Relaxed structures: WPt6In

One point defect at a time was put into WPt6In: W-on-In antisite; W vacancy; Pt vacancy (next to 4 In and 8 Pt). The perfect cell has 32 atoms. Its lattice was held, and the atoms relaxed.

A neutral W-on-In antisite in WPt6In (P4/mmm), 32-atom cell, relaxed in r2SCAN:
{"group": "I4/mmm", "cell": {"a": 7.93, "c": 16.038}, "sites": [["In", "2a", 0, 0, 0], ["In", "4c", 0, 0.5, 0], ["Pt", "8f", 0.25, 0.25, 0.25], ["Pt", "8h", 0.2416, 0.2416, 0.5], ["Pt", "16n", 0, 0.2441, 0.3708], ["Pt", "16n", 0, 0.2512, 0.1314], ["W", "2b", 0, 0, 0.5], ["W", "4d", 0, 0.5, 0.25], ["W", "4e", 0, 0, 0.2485]]}

A neutral W-on-In antisite in WPt6In (P4/mmm), 32-atom cell, relaxed in PBEsol:
{"group": "I4/mmm", "cell": {"a": 7.895, "c": 15.945}, "sites": [["In", "2a", 0, 0, 0], ["In", "4c", 0, 0.5, 0], ["Pt", "8f", 0.25, 0.25, 0.25], ["Pt", "8h", 0.2422, 0.2422, 0.5], ["Pt", "16n", 0, 0.2442, 0.371], ["Pt", "16n", 0, 0.2512, 0.1312], ["W", "2b", 0, 0, 0.5], ["W", "4d", 0, 0.5, 0.25], ["W", "4e", 0, 0, 0.2486]]}

A neutral W vacancy in WPt6In (P4/mmm), 32-atom cell, relaxed in r2SCAN:
{"group": "I4/mmm", "cell": {"a": 7.93, "c": 16.038}, "sites": [["In", "4d", 0, 0.5, 0.25], ["In", "4e", 0, 0, 0.2458], ["Pt", "8f", 0.25, 0.25, 0.25], ["Pt", "8h", 0.2481, 0.2481, 0.5], ["Pt", "16n", 0, 0.2492, 0.3817], ["Pt", "16n", 0, 0.2524, 0.1174], ["W", "2b", 0, 0, 0.5], ["W", "4c", 0, 0.5, 0]]}

A neutral W vacancy in WPt6In (P4/mmm), 32-atom cell, relaxed in PBEsol:
{"group": "I4/mmm", "cell": {"a": 7.895, "c": 15.945}, "sites": [["In", "4d", 0, 0.5, 0.25], ["In", "4e", 0, 0, 0.2462], ["Pt", "8f", 0.25, 0.25, 0.25], ["Pt", "8h", 0.2483, 0.2483, 0.5], ["Pt", "16n", 0, 0.2493, 0.3815], ["Pt", "16n", 0, 0.2519, 0.1176], ["W", "2b", 0, 0, 0.5], ["W", "4c", 0, 0.5, 0]]}

A neutral Pt vacancy (next to 4 In and 8 Pt) in WPt6In (P4/mmm), 32-atom cell, relaxed in r2SCAN:
{"group": "I4/mmm", "cell": {"a": 7.93, "c": 16.038}, "sites": [["In", "8h", 0.2381, 0.2381, 0.5], ["Pt", "2a", 0, 0, 0], ["Pt", "4c", 0, 0.5, 0], ["Pt", "4d", 0, 0.5, 0.25], ["Pt", "4e", 0, 0, 0.2515], ["Pt", "16n", 0, 0.2493, 0.1316], ["Pt", "16n", 0, 0.2513, 0.3684], ["W", "8f", 0.25, 0.25, 0.25]]}

A neutral Pt vacancy (next to 4 In and 8 Pt) in WPt6In (P4/mmm), 32-atom cell, relaxed in PBEsol:
{"group": "I4/mmm", "cell": {"a": 7.895, "c": 15.945}, "sites": [["In", "8h", 0.2377, 0.2377, 0.5], ["Pt", "2a", 0, 0, 0], ["Pt", "4c", 0, 0.5, 0], ["Pt", "4d", 0, 0.5, 0.25], ["Pt", "4e", 0, 0, 0.2512], ["Pt", "16n", 0, 0.2494, 0.1311], ["Pt", "16n", 0, 0.2514, 0.3684], ["W", "8f", 0.25, 0.25, 0.25]]}
